Trigonal In3GaN3Sb from first principles

In3GaN3Sb was built from In3GaN3P (P3m1; itself made from InN by substitution) by replacing P by Sb.

We optimised the atoms and lattice with plane-wave PBE in VASP, keeping the symmetry. For comparison we relaxed it with the machine-learned potential SevenNet-l3i5.

Computing times, on virtual CPUs of a shared server
Method | k-points | One run
PBE (VASP) | 10×10×1 | 4.1 min on 8 CPUs
LAK (VASP) | 10×10×1 | 14 min on 12 CPUs
SevenNet-l3i5 | n/a | under 1 s on 1 CPU
One run is the wall time to compute the 16-atom cell from scratch, at fixed geometry with those k-points, plus any analysis of its bands, orbitals and charges, which differs between methods.

An atom moved by 1.6 Å as the cell relaxed, so its bonds may not be those that it was built with. The cell's proportions changed by 27% as it relaxed. A machine-learned potential finds that this structure, once disturbed, distorts and gains at least 25 meV per atom. The density of states is a broadened average over interpolated bands, and can be 20% or more from the value at the Fermi level itself.

The crystal is trigonal (P3m1). Its primitive cell in extended XYZ format, in Å:
16
Lattice="3.4313 0 0 -1.7157 2.9716 0 0 0 29.0619" pbc="T T T"
N 0 0 14.745
N 1.716 0.991 11.76
N 0 0 20.707
N 1.716 0.991 17.725
N 0 0 26.271
N 1.716 0.991 23.719
Sb 0 0 6.728
Sb 1.716 0.991 0.558
Ga 1.716 0.991 26.865
Ga 0 0 24.294
In 0 0 3.531
In 0 0 12.564
In 1.716 0.991 9.536
In 0 0 18.525
In 1.716 0.991 15.545
In 1.716 0.991 21.508

At 0 K, SevenNet-l3i5 finds it unstable, with imaginary vibration in a supercell of 64 atoms (down to 81i cm⁻¹). In PBE it is unstable against its elements.

Method | Formation energy (eV/atom) | Volume per atom (Å³) | Density of states within 0.4 eV of E_F (states/eV per atom)
PBE | 0.068 | 18.52 | 0.20
SevenNet-l3i5 | 0.051 | 18.38 | n/a

It has no band gap in PBE. The tight-binding model GFN1-xTB has no result, as it failed a test of convergence.